Monoclinic Li2FeS2O8 from first principles

The starting structure is Materials Project mp-1193501.

Method
VASP relaxed the atoms and the lattice in PBE+U, with PBE PAW potentials (Li_sv, O, S, Fe_pv), a 520 eV cutoff, Gaussian smearing of 0.05 eV, U = 5.3 eV on Fe d and 5×3×3 k-points along the computed cell's own vectors. r2SCAN was run once at that geometry, with no U, from the same starting spins. The spins are collinear and spin–orbit coupling is left out, so no moment has an orbital part. An atom's moment is the part within a sphere round it, so the atoms' moments needn't add up to the cell's. In a test, such moments on V to Ni lay typically 0.2 to 0.4 μB from measured ordered moments. In a test, a search of spin orders like the one below ended with antiparallel spins for three in four known antiferromagnets, and with parallel ones for seven in eight ferromagnets.

Computing times, on virtual CPUs of a shared Intel Xeon server
Method | k-points | Work | Runs | Total CPU time
PBE+U (VASP) | 5×3×3 | 1 cell of 26 atoms, relaxed | 6 | 9.7 h
r2SCAN (VASP) | 5×3×3 | 1 cell of 26 atoms, fixed geometry | 1 | 78 min
A total includes any relaxation, mostly from another method's geometry, and further runs for band edges, spin states, other properties or references, whose cells and meshes can differ.

The PBE+U formation energy is against the pure elements, each relaxed by the same method but with no U on Fe. It includes the fitted corrections of Wang et al. (2021) that the Materials Project uses: −0.687 eV for each O and −2.256 eV for each Fe. In a test on known compounds, such values lay typically 0.05 eV per atom from measured enthalpies, and over 0.18 in one case of ten. It doesn't show whether the crystal is stable against other compounds.

Results
Property | Method and value
Net spin moment of the 26-atom cell | PBE+U gives 0.00 μB, r2SCAN gives 0.00 μB
Formation energy | PBE+U gives −2.112 eV/atom
Volume | PBE+U gives 12.31 Å³ per atom

In PBE+U the state given has antiparallel spins that cancel, and a gap at the computed k-points. Its spins started with sizes of 5 μB on Fe. The crystal was first relaxed from a start with parallel spins, and one other pattern of signs was then tried at that geometry. That lay 2 meV per atom of Fe below the first state, so it was relaxed in its turn and is the one given. The first had parallel spins, with a net moment of 8.00 μB for this cell. So small a difference leaves the true order open. The relaxation kept the symmetry of the atoms and their starting spins. Any distortions of under 0.02 Å were then averaged out.

Structure
The crystal is monoclinic (P21/c). Its 26-atom cell in fractional coordinates:
a, b, c = 5.058, 8.267, 8.996 Å; α, β, γ = 90°, 121.67°, 90°
Li 0.011 0.8649 0.6008
Li 0.989 0.3649 0.8992
Li 0.989 0.1351 0.3992
Li 0.011 0.6351 0.1008
O 0.1768 0.0823 0.6513
O 0.8232 0.5823 0.8487
O 0.8232 0.9177 0.3487
O 0.1768 0.4177 0.1513
O 0.203 0.3625 0.7464
O 0.797 0.8625 0.7536
O 0.797 0.6375 0.2536
O 0.203 0.1375 0.2464
O 0.2786 0.1488 0.9428
O 0.7214 0.6488 0.5572
O 0.7214 0.8512 0.0572
O 0.2786 0.3512 0.4428
O 0.674 0.1955 0.8714
O 0.326 0.6955 0.6286
O 0.326 0.8045 0.1286
O 0.674 0.3045 0.3714
S 0.3312 0.1953 0.8001
S 0.6688 0.6953 0.6999
S 0.6688 0.8047 0.1999
S 0.3312 0.3047 0.3001
Fe 0 0.5 0.5
Fe 0 0 0

Spin moments in μB, in the same order of atoms:
PBE+U: 0.00 0.00 0.00 0.00 0.00 0.00 0.00 0.00 0.01 −0.01 0.01 −0.01 −0.01 0.01 −0.01 0.01 −0.02 0.02 −0.02 0.02 0.00 0.00 0.00 0.00 3.77 −3.77
r2SCAN: 0.00 0.00 0.00 0.00 0.00 0.00 0.00 0.00 0.01 −0.01 0.01 −0.01 −0.02 0.02 −0.02 0.02 −0.03 0.03 −0.03 0.03 0.00 0.00 0.00 0.00 3.68 −3.68

Experiment
The measured ordered moment of Fe is 3.23 μB at 2 K (Reynaud et al., 2013; it includes the orbital moment), while PBE+U gives 3.77 μB.